Relaxed structures: Ga2Al3

In Ga2Al3, one Al atom in 21 (next to 6 Al and 6 Ga) was replaced by Zn, Sn or Pb. All runs used one cell of 35 atoms, in which the atoms and the lattice relaxed.

Ga2Al3 (R-3m), relaxed in r2SCAN:
{"group": "R-3m", "cell": {"a": 2.892, "c": 33.918}, "sites": [["Al", "3a", 0, 0, 0], ["Al", "6c", 0, 0, 0.1998], ["Ga", "6c", 0, 0, 0.4]]}

Ga2Al3 (R-3m), relaxed in HSE06:
{"group": "R-3m", "cell": {"a": 2.921, "c": 34.279}, "sites": [["Al", "3a", 0, 0, 0], ["Al", "6c", 0, 0, 0.1997], ["Ga", "6c", 0, 0, 0.4002]]}

Ga2Al3 (R-3m), relaxed in HSEsol:
{"group": "R-3m", "cell": {"a": 2.896, "c": 33.993}, "sites": [["Al", "3a", 0, 0, 0], ["Al", "6c", 0, 0, 0.1999], ["Ga", "6c", 0, 0, 0.4]]}

Zn substituting for Al (next to 6 Al and 6 Ga) in Ga2Al3 (R-3m), 1 in 21, relaxed in r2SCAN:
{"group": "R-3", "cell": {"a": 7.65, "c": 33.888}, "sites": [["Al", "6c", 0, 0, 0.1998], ["Al", "18f", 0.0474, 0.2381, 0.4667], ["Al", "18f", 0.0475, 0.2382, 0.8666], ["Al", "18f", 0.0482, 0.2389, 0.6665], ["Ga", "6c", 0, 0, 0.4], ["Ga", "18f", 0.0466, 0.237, 0.2668], ["Ga", "18f", 0.0475, 0.2385, 0.0665], ["Zn", "3a", 0, 0, 0]]}

Zn substituting for Al (next to 6 Al and 6 Ga) in Ga2Al3 (R-3m), 1 in 21, relaxed in PBEsol:
{"group": "R-3", "cell": {"a": 7.683, "c": 34.004}, "sites": [["Al", "6c", 0, 0, 0.2], ["Al", "18f", 0.0473, 0.2381, 0.4666], ["Al", "18f", 0.0476, 0.2382, 0.8668], ["Al", "18f", 0.0486, 0.2393, 0.6666], ["Ga", "6c", 0, 0, 0.4001], ["Ga", "18f", 0.0472, 0.2372, 0.2667], ["Ga", "18f", 0.0474, 0.2377, 0.0664], ["Zn", "3a", 0, 0, 0]]}

Zn substituting for Al (next to 6 Al and 6 Ga) in Ga2Al3 (R-3m), 1 in 21, relaxed in HSE06:
{"group": "R-3", "cell": {"a": 7.735, "c": 34.209}, "sites": [["Al", "6c", 0, 0, 0.1996], ["Al", "18f", 0.0473, 0.8095, 0.6665], ["Al", "18f", 0.0475, 0.8093, 0.4669], ["Al", "18f", 0.0477, 0.8094, 0.8666], ["Ga", "6c", 0, 0, 0.4004], ["Ga", "18f", 0.0463, 0.8098, 0.2665], ["Ga", "18f", 0.0479, 0.8087, 0.0665], ["Zn", "3a", 0, 0, 0]]}

Zn substituting for Al (next to 6 Al and 6 Ga) in Ga2Al3 (R-3m), 1 in 21, relaxed in HSEsol:
{"group": "R-3", "cell": {"a": 7.666, "c": 33.924}, "sites": [["Al", "6c", 0, 0, 0.1999], ["Al", "18f", 0.0473, 0.238, 0.4666], ["Al", "18f", 0.0475, 0.2383, 0.8667], ["Al", "18f", 0.048, 0.2387, 0.6665], ["Ga", "6c", 0, 0, 0.4001], ["Ga", "18f", 0.0467, 0.2369, 0.2667], ["Ga", "18f", 0.0475, 0.2384, 0.0664], ["Zn", "3a", 0, 0, 0]]}

Sn substituting for Al (next to 6 Al and 6 Ga) in Ga2Al3 (R-3m), 1 in 21, relaxed in r2SCAN:
{"group": "R-3", "cell": {"a": 7.7, "c": 34.345}, "sites": [["Al", "6c", 0, 0, 0.1996], ["Al", "18f", 0.0393, 0.8106, 0.6664], ["Al", "18f", 0.0486, 0.8113, 0.8662], ["Al", "18f", 0.0527, 0.8132, 0.4676], ["Ga", "6c", 0, 0, 0.4013], ["Ga", "18f", 0.0381, 0.8041, 0.2663], ["Ga", "18f", 0.0515, 0.7968, 0.069], ["Sn", "3a", 0, 0, 0]]}

Sn substituting for Al (next to 6 Al and 6 Ga) in Ga2Al3 (R-3m), 1 in 21, relaxed in PBEsol:
{"group": "R-3", "cell": {"a": 7.719, "c": 34.521}, "sites": [["Al", "6c", 0, 0, 0.1998], ["Al", "18f", 0.0394, 0.8103, 0.6663], ["Al", "18f", 0.0483, 0.8111, 0.8662], ["Al", "18f", 0.053, 0.8134, 0.4675], ["Ga", "6c", 0, 0, 0.4015], ["Ga", "18f", 0.0395, 0.8047, 0.2663], ["Ga", "18f", 0.0505, 0.7987, 0.0691], ["Sn", "3a", 0, 0, 0]]}

Sn substituting for Al (next to 6 Al and 6 Ga) in Ga2Al3 (R-3m), 1 in 21, relaxed in HSE06:
{"group": "R-3", "cell": {"a": 7.767, "c": 34.744}, "sites": [["Al", "6c", 0, 0, 0.1994], ["Al", "18f", 0.0388, 0.2285, 0.6663], ["Al", "18f", 0.0484, 0.2373, 0.866], ["Al", "18f", 0.0532, 0.2398, 0.4678], ["Ga", "6c", 0, 0, 0.4018], ["Ga", "18f", 0.0395, 0.2346, 0.2661], ["Ga", "18f", 0.0507, 0.252, 0.0692], ["Sn", "3a", 0, 0, 0]]}

Sn substituting for Al (next to 6 Al and 6 Ga) in Ga2Al3 (R-3m), 1 in 21, relaxed in HSEsol:
{"group": "R-3", "cell": {"a": 7.704, "c": 34.431}, "sites": [["Al", "6c", 0, 0, 0.1997], ["Al", "18f", 0.0395, 0.2292, 0.6664], ["Al", "18f", 0.0482, 0.2371, 0.8662], ["Al", "18f", 0.0527, 0.2395, 0.4675], ["Ga", "6c", 0, 0, 0.4014], ["Ga", "18f", 0.0395, 0.2348, 0.2663], ["Ga", "18f", 0.0504, 0.2519, 0.069], ["Sn", "3a", 0, 0, 0]]}

Pb substituting for Al (next to 6 Al and 6 Ga) in Ga2Al3 (R-3m), 1 in 21, relaxed in r2SCAN:
{"group": "R-3", "cell": {"a": 7.74, "c": 34.405}, "sites": [["Al", "6c", 0, 0, 0.1993], ["Al", "18f", 0.0354, 0.2241, 0.6662], ["Al", "18f", 0.0494, 0.2368, 0.8664], ["Al", "18f", 0.0554, 0.2406, 0.4681], ["Ga", "6c", 0, 0, 0.4024], ["Ga", "18f", 0.0325, 0.2312, 0.2661], ["Ga", "18f", 0.0547, 0.265, 0.0696], ["Pb", "3a", 0, 0, 0]]}

Pb substituting for Al (next to 6 Al and 6 Ga) in Ga2Al3 (R-3m), 1 in 21, relaxed in PBEsol:
{"group": "R-3", "cell": {"a": 7.756, "c": 34.563}, "sites": [["Al", "6c", 0, 0, 0.1996], ["Al", "18f", 0.0357, 0.2247, 0.6662], ["Al", "18f", 0.0489, 0.2369, 0.8663], ["Al", "18f", 0.0553, 0.2404, 0.4678], ["Ga", "6c", 0, 0, 0.4022], ["Ga", "18f", 0.0355, 0.2329, 0.2661], ["Ga", "18f", 0.053, 0.2594, 0.0698], ["Pb", "3a", 0, 0, 0]]}

Pb substituting for Al (next to 6 Al and 6 Ga) in Ga2Al3 (R-3m), 1 in 21, relaxed in HSE06:
{"group": "R-3", "cell": {"a": 7.806, "c": 34.801}, "sites": [["Al", "6c", 0, 0, 0.1992], ["Al", "18f", 0.0348, 0.2238, 0.6661], ["Al", "18f", 0.0491, 0.2369, 0.866], ["Al", "18f", 0.0553, 0.2406, 0.4681], ["Ga", "6c", 0, 0, 0.4025], ["Ga", "18f", 0.0353, 0.2327, 0.2659], ["Ga", "18f", 0.0534, 0.2597, 0.0699], ["Pb", "3a", 0, 0, 0]]}

Pb substituting for Al (next to 6 Al and 6 Ga) in Ga2Al3 (R-3m), 1 in 21, relaxed in HSEsol:
{"group": "R-3", "cell": {"a": 7.739, "c": 34.489}, "sites": [["Al", "6c", 0, 0, 0.1995], ["Al", "18f", 0.0357, 0.2247, 0.6661], ["Al", "18f", 0.0491, 0.2369, 0.8663], ["Al", "18f", 0.0552, 0.2405, 0.4679], ["Ga", "6c", 0, 0, 0.4023], ["Ga", "18f", 0.0352, 0.2326, 0.2661], ["Ga", "18f", 0.0533, 0.2602, 0.0696], ["Pb", "3a", 0, 0, 0]]}
